Relaxed structures: InGa2AlO6

In InGa2AlO6, every In atom was replaced by Sc or Lu. Each began in the structure of InGa2AlO6, and the atoms and the lattice relaxed within its symmetry.

ScGa2AlO6 (Cm), relaxed in PBE (VASP):
{"group": "Cm", "cell": {"a": 12.345, "b": 3.099, "c": 6.093, "beta": 105.27}, "sites": [["Al", "2a", 0.0934, 0, 0.7983], ["Ga", "2a", 0.1583, 0.5, 0.3191], ["Ga", "2a", 0.3405, 0, 0.6827], ["O", "2a", 0.0136, 0.5, 0.7517], ["O", "2a", 0.1674, 0, 0.5706], ["O", "2a", 0.1682, 0, 0.1027], ["O", "2a", 0.3223, 0.5, 0.449], ["O", "2a", 0.3357, 0.5, 0.8735], ["O", "2a", 0.4992, 0, 0.2522], ["Sc", "2a", 0.4015, 0.5, 0.2001]]}

LuGa2AlO6 (Cm), relaxed in PBE (VASP):
{"group": "Cm", "cell": {"a": 11.721, "b": 3.226, "c": 7.006, "beta": 110.86}, "sites": [["Al", "2a", 0.4019, 0.5, 0.1961], ["Ga", "2a", 0.1472, 0.5, 0.31], ["Ga", "2a", 0.3612, 0, 0.573], ["Lu", "2a", 0.1508, 0, 0.8461], ["O", "2a", 0.0159, 0.5, 0.7462], ["O", "2a", 0.131, 0, 0.148], ["O", "2a", 0.198, 0, 0.5533], ["O", "2a", 0.2831, 0.5, 0.9613], ["O", "2a", 0.3374, 0.5, 0.4051], ["O", "2a", 0.4734, 0, 0.261]]}
